Relaxed structures: VC

In VC, every V atom was replaced by Nb, Hf or Ta. Each began in the structure of VC, and the atoms and the lattice relaxed within its symmetry.

TaC (Fm-3m), held on the lattice of VC, relaxed in PBE (VASP):
{"group": "Fm-3m", "cell": {"a": 4.158}, "sites": [["C", "4b", 0, 0, 0.5], ["Ta", "4a", 0, 0, 0]]}
